Relaxed structures: RuCo3Si8

Hydrostatic pressure was applied to RuCo3Si8. The atoms and the lattice relaxed at each pressure.

RuCo3Si8 (Cmmm), unstable to distortion according to a learned potential, relaxed in PBE (VASP):
{"group": "Cmmm", "cell": {"a": 7.617, "b": 11.112, "c": 3.799}, "sites": [["Co", "2d", 0, 0, 0.5], ["Co", "4e", 0.25, 0.25, 0], ["Ru", "2c", 0, 0.5, 0.5], ["Si", "4i", 0, 0.1248, 0], ["Si", "4i", 0, 0.3638, 0], ["Si", "8q", 0.2413, 0.1303, 0.5]]}

RuCo3Si8 (Cmmm), at 2.5 GPa, relaxed in PBE (VASP):
{"group": "Cmmm", "cell": {"a": 7.583, "b": 11.063, "c": 3.781}, "sites": [["Co", "2d", 0, 0, 0.5], ["Co", "4e", 0.25, 0.25, 0], ["Ru", "2c", 0, 0.5, 0.5], ["Si", "4i", 0, 0.1248, 0], ["Si", "4i", 0, 0.3637, 0], ["Si", "8q", 0.2411, 0.1303, 0.5]]}

RuCo3Si8 (Cmmm), at 5 GPa, relaxed in PBE (VASP):
{"group": "Cmmm", "cell": {"a": 7.552, "b": 11.017, "c": 3.764}, "sites": [["Co", "2d", 0, 0, 0.5], ["Co", "4e", 0.25, 0.25, 0], ["Ru", "2c", 0, 0.5, 0.5], ["Si", "4i", 0, 0.1247, 0], ["Si", "4i", 0, 0.3635, 0], ["Si", "8q", 0.241, 0.1302, 0.5]]}

RuCo3Si8 (Cmmm), at 10 GPa, relaxed in PBE (VASP):
{"group": "Cmmm", "cell": {"a": 7.495, "b": 10.932, "c": 3.731}, "sites": [["Co", "2d", 0, 0, 0.5], ["Co", "4e", 0.25, 0.25, 0], ["Ru", "2c", 0, 0.5, 0.5], ["Si", "4i", 0, 0.1247, 0], ["Si", "4i", 0, 0.3633, 0], ["Si", "8q", 0.2407, 0.1301, 0.5]]}
